Cubic MgHg3Se4 from first principles

This crystal was modelled from CdTe (P3121) by replacing Te by Se, then replacing Cd by Mg, then replacing 75% of the Mg by Hg in an ordered pattern.

r2SCAN: meta-GGA DFT (our DFT code), gave the structure
HSE06: hybrid DFT (our DFT code), relaxed for itself
PBEsol: plane-wave DFT (our DFT code), relaxed for itself

Computing times, on virtual CPUs of a shared AMD EPYC server
Method | k-points | One run
r2SCAN (our DFT code) | 6×6×6 | 48 s on 1 CPU
r2SCAN (VASP) | 6×6×6 | not given
PBEsol (our DFT code) | 6×6×6 | 21 s on 1 CPU
MS2 (VASP) | 6×6×6 | not given
M06-SX (VASP) | 4×4×4 | not given
HSE06 (our DFT code) | 6×6×6 | 28 s on 8 CPUs
One run is the wall time to compute the 8-atom cell from scratch, at fixed geometry with those k-points, plus any analysis of its bands, orbitals and charges, which differs between methods.

A machine-learned potential finds that this structure, once disturbed, distorts and gains at least 135 meV per atom. HSE06 tends to make a metal's bands too wide and its moments too large, so a GGA is often nearer to measurement. The density of states is a broadened average over interpolated bands, and can be 20% or more from the value at the Fermi level itself.

data_MgHg3Se4
_symmetry_space_group_name_H-M 'Pm-3m'
_symmetry_Int_Tables_number 221
_cell_length_a 5.69
_cell_length_b 5.69
_cell_length_c 5.69
_cell_angle_alpha 90
_cell_angle_beta 90
_cell_angle_gamma 90
loop_
_atom_site_label
_atom_site_fract_x
_atom_site_fract_y
_atom_site_fract_z
Hg1 0 0.5 0.5
Mg1 0 0 0
Se1 0 0 0.5
Se2 0.5 0.5 0.5

Property | r2SCAN | HSE06 | PBEsol
Formation energy (eV/atom) | −0.428 | −0.400 | −0.383
Volume per atom (Å³) | 23.03 | 22.91 | 22.34
Bulk modulus (GPa) | n/a | 68 | 71
Density of states within 0.4 eV of E_F (states/eV per atom) | 0.33 | 0.29 | 0.35
Shear modulus (GPa) | n/a | 22 | n/a
Debye temperature from elasticity (K) | n/a | 188 | n/a

It has no band gap in r2SCAN, and the states at the Fermi level are mainly Se p. It has none in HSE06 either.

At 0 K, r2SCAN finds no imaginary vibration at the zone centre, though the machine-learned potential PET-OMat-S finds it unstable, with imaginary vibration in a supercell of 64 atoms (down to 81i cm⁻¹).